Relaxed structures: Sb2Te3

In a sheet of Sb2Te3, a fraction x of the Te atoms was replaced by S. Every composition used one cell of 20 atoms with 12 of these sites, and the atoms and the in-plane lattice relaxed.

A sheet of Sb2Te2S, relaxed in LDA (VASP):
20
Lattice="10.1923 0.0065 0 0.0052 8.0871 0 0 0 19.2281" pbc="T T F"
Te 8.26 3.056 6.362
S 8.609 7.081 6.773
Te 4.836 1.031 7.59
Te 4.762 5.02 7.647
Sb 9.865 0.969 7.732
Sb 9.866 5.106 7.751
Sb 6.569 3.032 8.811
Sb 6.492 7.084 8.869
Te 1.725 7.092 9.087
S 1.718 3.064 9.411
Te 8.5 1.034 10.2
Te 8.458 5.03 10.205
Sb 3.597 1.043 10.348
Sb 3.534 5.016 10.351
S 5.14 7.107 11.055
Sb 0.446 3.1 11.523
Te 5.362 3.042 11.559
Sb 0.4 6.999 11.613
S 1.804 5.067 12.517
Te 2.033 0.963 12.877

A sheet of Sb4Te3S3, relaxed in LDA (VASP):
20
Lattice="10.4391 -0.0082 0 -0.0058 7.9653 0 0 0 19.1562" pbc="T T F"
S 8.47 2.96 6.822
S 8.392 6.983 6.865
Te 5.077 4.965 7.593
Sb 9.877 0.984 7.712
Sb 9.875 4.963 7.739
S 5.328 0.983 7.99
Te 1.713 3.011 8.833
Te 1.696 6.953 8.847
Sb 6.767 2.936 8.925
Sb 6.705 7.001 8.935
Sb 3.728 0.956 10.221
Sb 3.666 5.021 10.231
Te 8.738 1.004 10.309
Te 8.72 4.946 10.324
S 5.105 6.974 11.166
Sb 0.558 2.994 11.417
Sb 0.556 6.973 11.444
Te 5.356 2.992 11.563
S 2.041 0.974 12.291
S 1.963 4.997 12.334

A sheet of Sb8TeS11, relaxed in LDA (VASP):
20
Lattice="10.6287 0 0 0 7.6284 0 0 0 18.7786" pbc="T T F"
S 8.654 2.845 6.861
S 8.654 6.69 6.861
S 5.626 0.954 7.627
S 5.764 4.768 7.709
Sb 10.243 0.954 7.764
Sb 10.1 4.768 7.77
Sb 6.906 2.81 8.831
Sb 6.906 6.726 8.831
S 1.413 2.868 8.953
S 1.413 6.668 8.953
Sb 3.595 0.954 9.722
Sb 3.587 4.768 9.751
S 9.247 0.954 9.987
Te 8.901 4.768 10.327
S 4.912 2.866 10.817
S 4.912 6.669 10.817
Sb 0.523 2.796 11.209
Sb 0.523 6.739 11.209
S 2.269 0.954 11.909
S 2.139 4.768 11.879
